Relaxed structures: Hf2PtSi2

Films of Hf2PtSi2 with (100) faces were cut to different thicknesses. Each has the bulk's composition, and bare surfaces. Indices refer to the conventional cell of the ordered crystal (P4/mbm). The in-plane lattice was held at the bulk's, and all atoms relaxed.

Hf2PtSi2 (P4/mbm), relaxed in PBEsol:
{"group": "P4/mbm", "cell": {"a": 6.318, "c": 4.038}, "sites": [["Hf", "4g", 0.1704, 0.6704, 0], ["Pt", "2b", 0, 0, 0.5], ["Si", "4h", 0.1308, 0.3692, 0.5]]}

The (100) surface of Hf2PtSi2 (P4/mbm), 6.3 Å film, relaxed in r2SCAN:
10
Lattice="6.3447 0 0 0 4.0558 0 0 0 18.3185" pbc="T T F"
Si 2.321 2.028 6.538
Hf 4.547 0 6.693
Pt 6.276 2.028 7.688
Si 3.922 2.028 8.373
Hf 1.968 0 8.487
Hf 5.141 0 9.831
Si 0.75 2.028 9.945
Pt 3.104 2.028 10.631
Hf 1.374 0 11.626
Si 5.493 2.028 11.78

The (100) surface of Hf2PtSi2 (P4/mbm), 6.3 Å film, relaxed in PBEsol:
10
Lattice="6.3177 0 0 0 4.0376 0 0 0 18.3185" pbc="T T F"
Si 2.295 2.019 6.553
Hf 4.529 0 6.707
Pt 6.255 2.019 7.681
Si 3.905 2.019 8.382
Hf 1.969 0 8.496
Hf 5.128 0 9.823
Si 0.746 2.019 9.937
Pt 3.097 2.019 10.638
Hf 1.37 0 11.611
Si 5.454 2.019 11.766

The (100) surface of Hf2PtSi2 (P4/mbm), 9.5 Å film, relaxed in r2SCAN:
15
Lattice="6.3447 0 0 0 4.0558 0 0 0 21.4796" pbc="T T F"
Si 2.35 2.028 6.548
Hf 4.558 0 6.672
Pt 6.319 2.028 7.67
Si 3.947 2.028 8.376
Hf 2.05 0 8.514
Hf 5.222 0 9.687
Si 0.839 2.028 9.918
Pt 3.172 2.028 10.74
Si 5.505 2.028 11.562
Hf 1.122 0 11.792
Hf 4.294 0 12.966
Si 2.398 2.028 13.104
Pt 0.026 2.028 13.809
Hf 1.787 0 14.808
Si 3.994 2.028 14.932

The (100) surface of Hf2PtSi2 (P4/mbm), 9.5 Å film, relaxed in PBEsol:
15
Lattice="6.3177 0 0 0 4.0376 0 0 0 21.4796" pbc="T T F"
Si 2.33 2.019 6.567
Hf 4.544 0 6.691
Pt 6.302 2.019 7.673
Si 3.933 2.019 8.39
Hf 2.054 0 8.532
Hf 5.207 0 9.692
Si 0.842 2.019 9.918
Pt 3.159 2.019 10.74
Si 5.476 2.019 11.561
Hf 1.11 0 11.788
Hf 4.264 0 12.947
Si 2.385 2.019 13.09
Pt 0.016 2.019 13.806
Hf 1.773 0 14.788
Si 3.987 2.019 14.913

The (100) surface of Hf2PtSi2 (P4/mbm), 12.6 Å film, relaxed in r2SCAN:
20
Lattice="6.3447 0 0 0 4.0558 0 0 0 24.6407" pbc="T T F"
Si 2.328 2.028 6.54
Hf 4.536 0 6.655
Pt 6.309 2.028 7.663
Si 3.94 2.028 8.354
Hf 2.043 0 8.52
Hf 5.204 0 9.679
Si 0.816 2.028 9.923
Pt 3.16 2.028 10.686
Si 5.496 2.028 11.575
Hf 1.065 0 11.809
Hf 4.237 0 12.832
Si 2.324 2.028 13.066
Pt 6.332 2.028 13.954
Si 3.988 2.028 14.718
Hf 2.032 0 14.962
Hf 5.215 0 16.121
Si 0.768 2.028 16.287
Pt 3.136 2.028 16.977
Hf 1.364 0 17.986
Si 5.501 2.028 18.101

The (100) surface of Hf2PtSi2 (P4/mbm), 12.6 Å film, relaxed in PBEsol:
20
Lattice="6.3177 0 0 0 4.0376 0 0 0 24.6407" pbc="T T F"
Si 2.306 2.019 6.566
Hf 4.522 0 6.682
Pt 6.287 2.019 7.672
Si 3.922 2.019 8.378
Hf 2.042 0 8.541
Hf 5.185 0 9.688
Si 0.817 2.019 9.928
Pt 3.144 2.019 10.705
Si 5.468 2.019 11.579
Hf 1.054 0 11.809
Hf 4.213 0 12.832
Si 2.309 2.019 13.061
Pt 6.303 2.019 13.935
Si 3.976 2.019 14.713
Hf 2.026 0 14.953
Hf 5.201 0 16.1
Si 0.763 2.019 16.263
Pt 3.128 2.019 16.968
Hf 1.363 0 17.958
Si 5.464 2.019 18.075
